Relaxed structures: Zr3Fe2Cu

In Zr3Fe2Cu, every Fe atom was replaced by Co or Ru. Each began in the structure of Zr3Fe2Cu, and the atoms and the lattice relaxed within its symmetry.

Zr3Ru2Cu (P4/mmm), relaxed in PBEsol (VASP):
{"group": "P4/mmm", "cell": {"a": 3.223, "c": 9.76}, "sites": [["Cu", "1d", 0.5, 0.5, 0.5], ["Ru", "2h", 0.5, 0.5, 0.1668], ["Zr", "1a", 0, 0, 0], ["Zr", "2g", 0, 0, 0.3318]]}

Zr3Ru2Cu (P4/mmm), held on the lattice of Zr3Fe2Cu, relaxed in r2SCAN (VASP):
{"group": "P4/mmm", "cell": {"a": 3.153, "c": 9.799}, "sites": [["Cu", "1d", 0.5, 0.5, 0.5], ["Ru", "2h", 0.5, 0.5, 0.1668], ["Zr", "1a", 0, 0, 0], ["Zr", "2g", 0, 0, 0.3332]]}

Zr3Ru2Cu (P4/mmm), held on the lattice of Zr3Fe2Cu, relaxed in PBEsol (VASP):
{"group": "P4/mmm", "cell": {"a": 3.126, "c": 9.696}, "sites": [["Cu", "1d", 0.5, 0.5, 0.5], ["Ru", "2h", 0.5, 0.5, 0.1666], ["Zr", "1a", 0, 0, 0], ["Zr", "2g", 0, 0, 0.3331]]}
